Computed properties of RhMnSe4 (P2/m)

The starting structure is a calculated one from the Alexandria database (agm002345640).

Structure relaxed by r2SCAN+rVV10 in the program VASP. Relaxed separately: rev-vdW-DF2 (VASP).

Computing times, on virtual CPUs of a shared Intel Xeon server
Method | k-points | One run
r2SCAN+rVV10 (VASP) | 7×10×6 | not given
rev-vdW-DF2 (VASP) | 7×10×6 | not given
MS0 (VASP) | 7×10×6 | not given
HSE06 (VASP) | 4×6×3 | not given
PBEsol+DMFT (w2dynamics) | 10×6×6 | 17 min on 8 CPUs
One run is the wall time to compute the 6-atom cell from scratch, at fixed geometry with those k-points, plus any analysis of its bands, orbitals and charges, which differs between methods. DMFT's k-points and times are for primitive cells, which can have fewer atoms, and one run covers its bands and all the iterations of its loop.

r2SCAN+rVV10 tends to overstate a metal's moments. The formation energy's elemental references include antiferromagnetic fcc Mn. The density of states is a broadened average over interpolated bands, and can be 20% or more from the value at the Fermi level itself. Bulk RhMnSe4 was computed with parallel spins. At its relaxed geometry under rev-vdW-DF2, one antiparallel start ends about 40 meV per magnetic atom higher, and no other order was tried.

The crystal is monoclinic (P2/m). Its primitive cell in JSON:
{"lattice_angstrom": [[5.3157, 0.0, 0.0038], [0.0, 3.6498, 0.0], [-0.0335, 0.0, 6.1889]], "species": ["Mn", "Se", "Se", "Se", "Se", "Rh"], "fractional": [[0.0, 0.0, 0.0], [0.2543, 0.0, 0.663], [0.7457, 0.0, 0.337], [0.2534, 0.5, 0.1636], [0.7466, 0.5, 0.8364], [0.0, 0.5, 0.5]]}

Property | r2SCAN+rVV10 | rev-vdW-DF2
Formation energy (eV/atom) | −0.556 | −0.415
Spin moment per atom (μB) | 0.47 | 0.46
Volume per atom (Å³) | 20.01 | 19.65
Density of states at E_F (states/eV per atom) | 0.44 | 0.47

It has no band gap in r2SCAN+rVV10, and the states at the Fermi level are mainly Se p and Rh d. Dynamical mean-field theory (PBEsol+DMFT in w2dynamics; U = 6 eV and J = 0.76 eV on Mn d; U = 4.5 eV and J = 0.67 eV on Rh d; a static U of 3 eV on Se p) describes the paramagnet at 600 K. Such results depend on U and J, and some true Mott insulators stay metals. The paramagnet is a metal whose carriers scatter off the localised d electrons of Mn, so no mass enhancement is given. It has unscreened d moments of up to 3.2 μB.